Relaxed structures: Ag2ZnIn

In Ag2ZnIn, a fraction x of the In atoms was replaced by Ga. Every composition used one cell of 8 atoms with 2 of these sites, and the atoms and the lattice relaxed.

Ag2ZnIn (Fmmm), relaxed in r2SCAN (our DFT code):
{"group": "Fmmm", "cell": {"a": 5.904, "b": 5.935, "c": 8.13}, "sites": [["Ag", "8f", 0.25, 0.25, 0.25], ["In", "4b", 0, 0, 0.5], ["Zn", "4a", 0, 0, 0]]}

Ag2ZnIn (Fmmm), relaxed in PBEsol (our DFT code):
{"group": "Fmmm", "cell": {"a": 5.868, "b": 5.892, "c": 8.004}, "sites": [["Ag", "8f", 0.25, 0.25, 0.25], ["In", "4b", 0, 0, 0.5], ["Zn", "4a", 0, 0, 0]]}

Ag2ZnIn (Fmmm), relaxed in OFR2 (VASP):
{"group": "Fmmm", "cell": {"a": 5.861, "b": 5.88, "c": 8.067}, "sites": [["Ag", "8f", 0.25, 0.25, 0.25], ["In", "4b", 0, 0, 0.5], ["Zn", "4a", 0, 0, 0]]}

Ag2ZnIn (Fmmm), relaxed in HSE06 (our DFT code):
{"group": "Fmmm", "cell": {"a": 5.904, "b": 6.039, "c": 8.182}, "sites": [["Ag", "8f", 0.25, 0.25, 0.25], ["In", "4b", 0, 0, 0.5], ["Zn", "4a", 0, 0, 0]]}

Ag4Zn2InGa (Cmmm), relaxed in PBEsol (our DFT code):
{"group": "Cmmm", "cell": {"a": 5.797, "b": 7.832, "c": 5.843}, "sites": [["Ag", "8m", 0.25, 0.25, 0.2439], ["Ga", "2b", 0, 0.5, 0], ["In", "2d", 0, 0, 0.5], ["Zn", "2a", 0, 0, 0], ["Zn", "2c", 0, 0.5, 0.5]]}

Ag4Zn2InGa (Cmmm), relaxed in OFR2 (VASP):
{"group": "Cmmm", "cell": {"a": 5.775, "b": 7.879, "c": 5.839}, "sites": [["Ag", "8m", 0.25, 0.25, 0.2439], ["Ga", "2b", 0, 0.5, 0], ["In", "2d", 0, 0, 0.5], ["Zn", "2a", 0, 0, 0], ["Zn", "2c", 0, 0.5, 0.5]]}

Ag4Zn2InGa (Cmmm), relaxed in HSE06 (our DFT code):
{"group": "Cmmm", "cell": {"a": 5.932, "b": 8.03, "c": 5.852}, "sites": [["Ag", "8m", 0.25, 0.25, 0.2449], ["Ga", "2b", 0, 0.5, 0], ["In", "2d", 0, 0, 0.5], ["Zn", "2a", 0, 0, 0], ["Zn", "2c", 0, 0.5, 0.5]]}

Ag2ZnGa (Fmmm), relaxed in r2SCAN (our DFT code):
{"group": "Fmmm", "cell": {"a": 5.761, "b": 5.768, "c": 7.804}, "sites": [["Ag", "8f", 0.25, 0.25, 0.25], ["Ga", "4b", 0, 0, 0.5], ["Zn", "4a", 0, 0, 0]]}

Ag2ZnGa (Fmmm), relaxed in PBEsol (our DFT code):
{"group": "Fmmm", "cell": {"a": 5.775, "b": 5.781, "c": 7.574}, "sites": [["Ag", "8f", 0.25, 0.25, 0.25], ["Ga", "4b", 0, 0, 0.5], ["Zn", "4a", 0, 0, 0]]}
